Relaxed structures: FrRbK2OI2

In FrRbK2OI2, every I atom was replaced by Cl or Br. Each began in the structure of FrRbK2OI2, and the atoms and the lattice relaxed within its symmetry.

FrRbK2OI2 (I4mm), relaxed in PBEsol (our DFT code):
{"group": "I4mm", "cell": {"a": 5.398, "c": 18.449}, "sites": [["Fr", "2a", 0, 0, 0.9991], ["I", "2a", 0, 0, 0.2165], ["I", "2a", 0, 0, 0.4848], ["K", "4b", 0, 0.5, 0.3483], ["O", "2a", 0, 0, 0.8473], ["Rb", "2a", 0, 0, 0.7035]]}

FrRbK2OI2 (I4mm), relaxed in r2SCAN+D3(BJ)-ATM (our DFT code):
{"group": "I4mm", "cell": {"a": 5.424, "c": 18.471}, "sites": [["Fr", "2a", 0, 0, 0.9999], ["I", "2a", 0, 0, 0.2169], ["I", "2a", 0, 0, 0.4855], ["K", "4b", 0, 0.5, 0.3483], ["O", "2a", 0, 0, 0.8468], ["Rb", "2a", 0, 0, 0.7021]]}

FrRbK2OI2 (I4mm), relaxed in SCAN+rVV10 (VASP):
{"group": "I4mm", "cell": {"a": 5.411, "c": 18.358}, "sites": [["Fr", "2a", 0, 0, 0.9995], ["I", "2a", 0, 0, 0.2172], ["I", "2a", 0, 0, 0.4856], ["K", "4b", 0, 0.5, 0.3485], ["O", "2a", 0, 0, 0.8472], ["Rb", "2a", 0, 0, 0.7013]]}

FrRbK2OCl2 (I4mm), relaxed in PBEsol (our DFT code):
{"group": "I4mm", "cell": {"a": 5.122, "c": 17.04}, "sites": [["Cl", "2a", 0, 0, 0.2219], ["Cl", "2a", 0, 0, 0.4842], ["Fr", "2a", 0, 0, 0.0093], ["K", "4b", 0, 0.5, 0.3471], ["O", "2a", 0, 0, 0.8462], ["Rb", "2a", 0, 0, 0.6918]]}

FrRbK2OCl2 (I4mm), relaxed in r2SCAN+D3(BJ)-ATM (our DFT code):
{"group": "I4mm", "cell": {"a": 5.132, "c": 17.047}, "sites": [["Cl", "2a", 0, 0, 0.2229], ["Cl", "2a", 0, 0, 0.4828], ["Fr", "2a", 0, 0, 0.0104], ["K", "4b", 0, 0.5, 0.3473], ["O", "2a", 0, 0, 0.8459], ["Rb", "2a", 0, 0, 0.6911]]}

FrRbK2OCl2 (I4mm), relaxed in SCAN+rVV10 (VASP):
{"group": "I4mm", "cell": {"a": 5.115, "c": 16.913}, "sites": [["Cl", "2a", 0, 0, 0.224], ["Cl", "2a", 0, 0, 0.4823], ["Fr", "2a", 0, 0, 0.0103], ["K", "4b", 0, 0.5, 0.3473], ["O", "2a", 0, 0, 0.8466], ["Rb", "2a", 0, 0, 0.69]]}

FrRbK2OCl2 (I4mm), relaxed in HSE06 (VASP):
{"group": "I4mm", "cell": {"a": 5.201, "c": 17.36}, "sites": [["Cl", "2a", 0, 0, 0.2207], ["Cl", "2a", 0, 0, 0.4865], ["Fr", "2a", 0, 0, 0.0083], ["K", "4b", 0, 0.5, 0.3467], ["O", "2a", 0, 0, 0.8463], ["Rb", "2a", 0, 0, 0.6926]]}

FrRbK2OBr2 (I4mm), relaxed in PBEsol (our DFT code):
{"group": "I4mm", "cell": {"a": 5.219, "c": 17.635}, "sites": [["Br", "2a", 0, 0, 0.2195], ["Br", "2a", 0, 0, 0.4834], ["Fr", "2a", 0, 0, 0.0054], ["K", "4b", 0, 0.5, 0.3479], ["O", "2a", 0, 0, 0.8468], ["Rb", "2a", 0, 0, 0.6969]]}

FrRbK2OBr2 (I4mm), relaxed in r2SCAN+D3(BJ)-ATM (our DFT code):
{"group": "I4mm", "cell": {"a": 5.235, "c": 17.636}, "sites": [["Br", "2a", 0, 0, 0.2204], ["Br", "2a", 0, 0, 0.4831], ["Fr", "2a", 0, 0, 0.0065], ["K", "4b", 0, 0.5, 0.3479], ["O", "2a", 0, 0, 0.8463], ["Rb", "2a", 0, 0, 0.6957]]}

FrRbK2OBr2 (I4mm), relaxed in SCAN+rVV10 (VASP):
{"group": "I4mm", "cell": {"a": 5.22, "c": 17.515}, "sites": [["Br", "2a", 0, 0, 0.2209], ["Br", "2a", 0, 0, 0.4833], ["Fr", "2a", 0, 0, 0.0062], ["K", "4b", 0, 0.5, 0.3479], ["O", "2a", 0, 0, 0.8468], ["Rb", "2a", 0, 0, 0.6948]]}

FrRbK2OBr2 (I4mm), relaxed in HSE06 (VASP):
{"group": "I4mm", "cell": {"a": 5.3, "c": 17.968}, "sites": [["Br", "2a", 0, 0, 0.2184], ["Br", "2a", 0, 0, 0.485], ["Fr", "2a", 0, 0, 0.0043], ["K", "4b", 0, 0.5, 0.3476], ["O", "2a", 0, 0, 0.8468], ["Rb", "2a", 0, 0, 0.698]]}

FrRbK2OBr2 (I4mm), held on the lattice of FrRbK2OI2, relaxed in r2SCAN (our DFT code):
{"group": "I4mm", "cell": {"a": 5.463, "c": 18.681}, "sites": [["Br", "2a", 0, 0, 0.2245], ["Br", "2a", 0, 0, 0.4735], ["Fr", "2a", 0, 0, 0.9986], ["K", "4b", 0, 0.5, 0.3484], ["O", "2a", 0, 0, 0.8478], ["Rb", "2a", 0, 0, 0.7065]]}

FrRbK2OBr2 (I4mm), held on the lattice of FrRbK2OI2, relaxed in PBEsol (our DFT code):
{"group": "I4mm", "cell": {"a": 5.398, "c": 18.452}, "sites": [["Br", "2a", 0, 0, 0.2239], ["Br", "2a", 0, 0, 0.4747], ["Fr", "2a", 0, 0, 0.9987], ["K", "4b", 0, 0.5, 0.3483], ["O", "2a", 0, 0, 0.848], ["Rb", "2a", 0, 0, 0.7059]]}

FrRbK2OBr2 (I4mm), held on the lattice of FrRbK2OI2, relaxed in r2SCAN+D3(BJ)-ATM (our DFT code):
{"group": "I4mm", "cell": {"a": 5.423, "c": 18.473}, "sites": [["Br", "2a", 0, 0, 0.2236], ["Br", "2a", 0, 0, 0.4763], ["Fr", "2a", 0, 0, 0.0002], ["K", "4b", 0, 0.5, 0.3482], ["O", "2a", 0, 0, 0.8474], ["Rb", "2a", 0, 0, 0.704]]}

FrRbK2OBr2 (I4mm), held on the lattice of FrRbK2OI2, relaxed in SCAN+rVV10 (VASP):
{"group": "I4mm", "cell": {"a": 5.411, "c": 18.353}, "sites": [["Br", "2a", 0, 0, 0.2246], ["Br", "2a", 0, 0, 0.4755], ["Fr", "2a", 0, 0, 0.9998], ["K", "4b", 0, 0.5, 0.3484], ["O", "2a", 0, 0, 0.8479], ["Rb", "2a", 0, 0, 0.7033]]}

FrRbK2OBr2 (I4mm), held on the lattice of FrRbK2OI2, relaxed in HSE06 (VASP):
{"group": "I4mm", "cell": {"a": 5.489, "c": 18.842}, "sites": [["Br", "2a", 0, 0, 0.2228], ["Br", "2a", 0, 0, 0.4743], ["Fr", "2a", 0, 0, 0.9972], ["K", "4b", 0, 0.5, 0.3486], ["O", "2a", 0, 0, 0.8483], ["Rb", "2a", 0, 0, 0.7082]]}
